Relaxed structures: Sn2S3Se

The amount of Sb in Sn2S3Se was varied, by putting it in place of one Sn atom (next to 6 S) in cells of 48 and 12 atoms. In each cell the atoms and the lattice relaxed.

Sn2S3Se (R-3m), relaxed in r2SCAN (our DFT code):
{"group": "R-3m", "cell": {"a": 7.525, "c": 18.033}, "sites": [["S", "18h", 0.0142, 0.5071, 0.2517], ["Se", "6c", 0, 0, 0.2445], ["Sn", "3b", 0, 0, 0.5], ["Sn", "9e", 0, 0.5, 0]]}

Sn2S3Se (R-3m), relaxed in PBE+D3 (CP2K):
{"group": "R-3m", "cell": {"a": 7.557, "c": 18.096}, "sites": [["S", "18h", 0.0093, 0.5047, 0.2511], ["Se", "6c", 0, 0, 0.2427], ["Sn", "3b", 0, 0, 0.5], ["Sn", "9e", 0, 0.5, 0]]}

Sb substituting for Sn (next to 6 S) in Sn2S3Se (R-3m), 6.25% Sb, relaxed in r2SCAN (our DFT code) (doubtful: the k-mesh, or the interpolation on it, may be too coarse):
{"group": "R-3m", "cell": {"a": 15.038, "c": 18.016}, "sites": [["S", "18h", 0.0802, 0.1604, 0.4162], ["S", "18h", 0.0866, 0.1732, 0.9179], ["S", "36i", 0.0062, 0.2531, 0.7485], ["Sb", "3b", 0, 0, 0.5], ["Se", "6c", 0, 0, 0.2453], ["Se", "18h", 0, 0.5, 0.244], ["Sn", "9d", 0, 0.5, 0.5], ["Sn", "18f", 0, 0.2497, 0], ["Sn", "18h", 0.0841, 0.1681, 0.6672]]}

Sb substituting for Sn (next to 6 S) in Sn2S3Se (R-3m), 6.25% Sb, relaxed in PBEsol (our DFT code) (doubtful: the k-mesh, or the interpolation on it, may be too coarse):
{"group": "R-3m", "cell": {"a": 14.917, "c": 17.829}, "sites": [["S", "18h", 0.0811, 0.1622, 0.4172], ["S", "18h", 0.0856, 0.1712, 0.9173], ["S", "36i", 0.0041, 0.2521, 0.749], ["Sb", "3b", 0, 0, 0.5], ["Se", "6c", 0, 0, 0.2436], ["Se", "18h", 0, 0.5, 0.7579], ["Sn", "9d", 0, 0.5, 0.5], ["Sn", "18f", 0, 0.2497, 0], ["Sn", "18h", 0.0841, 0.1682, 0.667]]}

Sb substituting for Sn (next to 6 S) in Sn2S3Se (R-3m), 6.25% Sb, relaxed in r2SCAN+D3(BJ) (our DFT code) (doubtful: the k-mesh, or the interpolation on it, may be too coarse):
{"group": "R-3m", "cell": {"a": 14.912, "c": 17.882}, "sites": [["S", "18h", 0.0809, 0.1619, 0.4166], ["S", "18h", 0.0858, 0.1717, 0.9176], ["S", "36i", 0.0047, 0.2524, 0.7488], ["Sb", "3b", 0, 0, 0.5], ["Se", "6c", 0, 0, 0.2443], ["Se", "18h", 0.0001, 0.5, 0.243], ["Sn", "9d", 0, 0.5, 0.5], ["Sn", "18f", 0, 0.2497, 0], ["Sn", "18h", 0.084, 0.1681, 0.6671]]}

Sb substituting for Sn (next to 6 S) in Sn2S3Se (R-3m), 6.25% Sb, relaxed in PBE+D3 (CP2K) (doubtful: the k-mesh, or the interpolation on it, may be too coarse):
{"group": "R-3m", "cell": {"a": 15.098, "c": 18.079}, "sites": [["S", "18h", 0.0815, 0.163, 0.4168], ["S", "18h", 0.0854, 0.1708, 0.9173], ["S", "36i", 0.0036, 0.2519, 0.7491], ["Sb", "3b", 0, 0, 0.5], ["Se", "6c", 0, 0, 0.2434], ["Se", "18h", 0.0001, 0.5, 0.2423], ["Sn", "9d", 0, 0.5, 0.5], ["Sn", "18f", 0, 0.2497, 0], ["Sn", "18h", 0.084, 0.1681, 0.6672]]}

Sb substituting for Sn (next to 6 S) in Sn2S3Se (R-3m), 25% Sb, relaxed in r2SCAN (our DFT code):
{"group": "R-3m", "cell": {"a": 7.512, "c": 18.207}, "sites": [["S", "18h", 0.0076, 0.5038, 0.2536], ["Sb", "3b", 0, 0, 0.5], ["Se", "6c", 0, 0, 0.2451], ["Sn", "9e", 0, 0.5, 0]]}

Sb substituting for Sn (next to 6 S) in Sn2S3Se (R-3m), 25% Sb, relaxed in PBEsol (our DFT code):
{"group": "R-3m", "cell": {"a": 7.449, "c": 17.977}, "sites": [["S", "18h", 0.0033, 0.5016, 0.2528], ["Sb", "3b", 0, 0, 0.5], ["Se", "6c", 0, 0, 0.2431], ["Sn", "9e", 0, 0.5, 0]]}

Sb substituting for Sn (next to 6 S) in Sn2S3Se (R-3m), 25% Sb, relaxed in LDA (VASP):
{"group": "R-3m", "cell": {"a": 7.375, "c": 17.79}, "sites": [["S", "18h", 0.0001, 0.5001, 0.2525], ["Sb", "3b", 0, 0, 0.5], ["Se", "6c", 0, 0, 0.242], ["Sn", "9e", 0, 0.5, 0]]}

Sb substituting for Sn (next to 6 S) in Sn2S3Se (R-3m), 25% Sb, relaxed in r2SCAN+D3(BJ) (our DFT code):
{"group": "R-3m", "cell": {"a": 7.452, "c": 18.049}, "sites": [["S", "18h", 0.0046, 0.5023, 0.2532], ["Sb", "3b", 0, 0, 0.5], ["Se", "6c", 0, 0, 0.244], ["Sn", "9e", 0, 0.5, 0]]}

Sb substituting for Sn (next to 6 S) in Sn2S3Se (R-3m), 25% Sb, relaxed in PBE+D3 (CP2K):
{"group": "R-3m", "cell": {"a": 7.54, "c": 18.243}, "sites": [["S", "18h", 0.0026, 0.5013, 0.2529], ["Sb", "3b", 0, 0, 0.5], ["Se", "6c", 0, 0, 0.2432], ["Sn", "9e", 0, 0.5, 0]]}
